Relaxed structures: InAl2BP4

In InAl2BP4, every P atom was replaced by As or Sb. Each began in the structure of InAl2BP4, and the atoms and the lattice relaxed within its symmetry.

InAl2BP4 (Amm2), relaxed in r2SCAN (our DFT code):
{"group": "Amm2", "cell": {"a": 3.782, "b": 7.657, "c": 10.75}, "sites": [["Al", "4e", 0.5, 0.2473, 0.7514], ["B", "2a", 0, 0, 0.9968], ["In", "2a", 0, 0, 0.4926], ["P", "2b", 0.5, 0, 0.1094], ["P", "2b", 0.5, 0, 0.6344], ["P", "4d", 0, 0.2135, 0.882]]}

InAl2BP4 (Amm2), relaxed in BEEF-vdW (VASP):
{"group": "Amm2", "cell": {"a": 3.807, "b": 7.704, "c": 10.805}, "sites": [["Al", "4e", 0.5, 0.2471, 0.7515], ["B", "2a", 0, 0, 0.9964], ["In", "2a", 0, 0, 0.4927], ["P", "2b", 0.5, 0, 0.1093], ["P", "2b", 0.5, 0, 0.635], ["P", "4d", 0, 0.2125, 0.8817]]}

InAl2BAs4 (Amm2), relaxed in PBEsol (our DFT code):
{"group": "Amm2", "cell": {"a": 3.914, "b": 7.935, "c": 11.143}, "sites": [["Al", "4e", 0.5, 0.2481, 0.7513], ["As", "2b", 0.5, 0, 0.1091], ["As", "2b", 0.5, 0, 0.6337], ["As", "4d", 0, 0.214, 0.882], ["B", "2a", 0, 0, 0.9985], ["In", "2a", 0, 0, 0.492]]}

InAl2BAs4 (Amm2), relaxed in BEEF-vdW (VASP):
{"group": "Amm2", "cell": {"a": 3.989, "b": 8.059, "c": 11.311}, "sites": [["Al", "4e", 0.5, 0.2474, 0.7514], ["As", "2b", 0.5, 0, 0.1098], ["As", "2b", 0.5, 0, 0.6348], ["As", "4d", 0, 0.2153, 0.881], ["B", "2a", 0, 0, 0.9968], ["In", "2a", 0, 0, 0.4938]]}

InAl2BSb4 (Amm2), relaxed in PBEsol (our DFT code):
{"group": "Amm2", "cell": {"a": 4.227, "b": 8.584, "c": 12.087}, "sites": [["Al", "4e", 0.5, 0.249, 0.2508], ["B", "2a", 0, 0, 0.999], ["In", "2a", 0, 0, 0.4933], ["Sb", "2b", 0.5, 0, 0.1077], ["Sb", "2b", 0.5, 0, 0.6335], ["Sb", "4d", 0, 0.2182, 0.8825]]}

InAl2BSb4 (Amm2), relaxed in BEEF-vdW (VASP):
{"group": "Amm2", "cell": {"a": 4.316, "b": 8.74, "c": 12.298}, "sites": [["Al", "4e", 0.5, 0.25, 0.2509], ["B", "2a", 0, 0, 0.9978], ["In", "2a", 0, 0, 0.4944], ["Sb", "2b", 0.5, 0, 0.1085], ["Sb", "2b", 0.5, 0, 0.6341], ["Sb", "4d", 0, 0.2189, 0.8816]]}

InAl2BAs4 (Amm2), held on the lattice of InAl2BP4, relaxed in r2SCAN (our DFT code):
{"group": "Amm2", "cell": {"a": 3.784, "b": 7.657, "c": 10.745}, "sites": [["Al", "4e", 0.5, 0.2491, 0.7514], ["As", "2b", 0.5, 0, 0.1114], ["As", "2b", 0.5, 0, 0.6327], ["As", "4d", 0, 0.2112, 0.8814], ["B", "2a", 0, 0, 0.0025], ["In", "2a", 0, 0, 0.4878]]}

InAl2BAs4 (Amm2), held on the lattice of InAl2BP4, relaxed in PBEsol (our DFT code):
{"group": "Amm2", "cell": {"a": 3.758, "b": 7.631, "c": 10.707}, "sites": [["Al", "4e", 0.5, 0.2473, 0.7517], ["As", "2b", 0.5, 0, 0.1133], ["As", "2b", 0.5, 0, 0.6292], ["As", "4d", 0, 0.2059, 0.8825], ["B", "2a", 0, 0, 0.0069], ["In", "2a", 0, 0, 0.4822]]}

InAl2BAs4 (Amm2), held on the lattice of InAl2BP4, relaxed in BEEF-vdW (VASP):
{"group": "Amm2", "cell": {"a": 3.809, "b": 7.705, "c": 10.799}, "sites": [["Al", "4e", 0.5, 0.248, 0.7516], ["As", "2b", 0.5, 0, 0.1127], ["As", "2b", 0.5, 0, 0.6314], ["As", "4d", 0, 0.2083, 0.8814], ["B", "2a", 0, 0, 0.0047], ["In", "2a", 0, 0, 0.4851]]}
